Crystal record: MnZn2InN (P4/mmm)

This crystal was built from MnCo2InN (P4/mmm) by replacing Co by Zn.

Method
Quantum ESPRESSO relaxed the cell in PBEsol, with GBRV 1.5 ultrasoft PBEsol pseudopotentials, cutoffs of 50 Ry for the orbitals and 400 Ry for the density, and Gaussian smearing of 0.1 eV. That geometry also served for the hybrid HSE06 (VASP). A copy was also relaxed with the machine-learned potential MACE-MPA-0.

Computing times, on virtual CPUs of a shared Intel Xeon server
Method | k-points | One run
PBEsol (Quantum ESPRESSO) | 10×10×10 | 2.9 min on 8 CPUs
r2SCAN (VASP) | 10×10×10 | not given
MS-B86bl (VASP) | 10×10×10 | not given
HSE06 (VASP) | 8×8×8 | not given
MACE-MPA-0 | n/a | under 1 s on 1 CPU
PBEsol+DMFT (w2dynamics) | 14×12×12 | not given
One run is the wall time to compute the 5-atom cell from scratch, at fixed geometry with those k-points, plus any analysis of its bands, orbitals and charges, which differs between methods. HSE06 (VASP) takes its exact exchange from every second k-point along each axis. DMFT's k-points and times are for primitive cells, which can have fewer atoms, and one run covers its bands and all the iterations of its loop.

A machine-learned potential finds that this structure, once disturbed, distorts and gains at least 80 meV per atom. The formation energy's elemental references include antiferromagnetic fcc Mn. HSE06 tends to make a metal's bands too wide and its moments too large, so a GGA is often nearer to measurement. The density of states is a broadened average over interpolated bands, and can be 20% or more from the value at the Fermi level itself. The spins were started parallel, and another order may lie lower.

Structure
The crystal is tetragonal (P4/mmm). Its primitive cell in extended XYZ format, in Å:
5
Lattice="0 4.2182 0 0 0 4.2182 3.9642 0 0" pbc="T T T"
N 1.982 0 0
Mn 0 0 0
Zn 1.982 0 2.109
Zn 1.982 2.109 0
In 0 2.109 2.109

Stability
At 0 K, MACE-MPA-0 finds it unstable, with imaginary vibration at the zone centre (down to 102i cm⁻¹). In PBEsol it is unstable against its elements.

Properties
Property | Method and value
Formation energy (eV/atom) | PBEsol gives 0.201, MACE-MPA-0 gives 0.138
Spin moment per atom (μB) | PBEsol gives 0.61, HSE06 gives 0.74
Volume per atom (Å³) | PBEsol gives 14.11, MACE-MPA-0 gives 14.89
Bulk modulus (GPa) | MACE-MPA-0 gives 87
Density of states at E_F (states/eV per atom) | PBEsol gives 0.43, HSE06 gives 0.27

It has no band gap in PBEsol. It has none in HSE06 either. Dynamical mean-field theory (PBEsol+DMFT in w2dynamics; U = 6.8 eV and J = 0.76 eV on Mn d; a static U of 6 eV on N p) describes the paramagnet at 600 K. Such results depend on U and J, and some true Mott insulators stay metals. The paramagnet is a bad metal, in which d electrons of Mn scatter too strongly to form quasiparticles, so it has no mass enhancement. It has unscreened d moments of up to 3.2 μB.